Relaxed structures: K4PCl

In K4PCl, every Cl atom was replaced by Br or I. Each began in the structure of K4PCl, and the atoms and the lattice relaxed within its symmetry.

K4PBr (R-3m), held on the lattice of K4PCl, relaxed in PBEsol:
{"group": "R-3m", "cell": {"a": 5.523, "c": 25.414}, "sites": [["Br", "3a", 0, 0, 0], ["K", "6c", 0, 0, 0.1396], ["K", "6c", 0, 0, 0.382], ["P", "3b", 0, 0, 0.5]]}
